Relaxed structures: YSc2InN4

In YSc2InN4, every In atom was replaced by Al or Ga. Each began in the structure of YSc2InN4, and the atoms and the lattice relaxed within its symmetry.

YSc2GaN4 (I-4m2), held on the lattice of YSc2InN4, relaxed in PBE (VASP):
{"group": "I-4m2", "cell": {"a": 4.679, "c": 9.337}, "sites": [["Ga", "2c", 0, 0.5, 0.25], ["N", "4e", 0, 0, 0.2585], ["N", "4f", 0, 0.5, 0.5044], ["Sc", "2b", 0, 0, 0.5], ["Sc", "2d", 0, 0.5, 0.75], ["Y", "2a", 0, 0, 0]]}
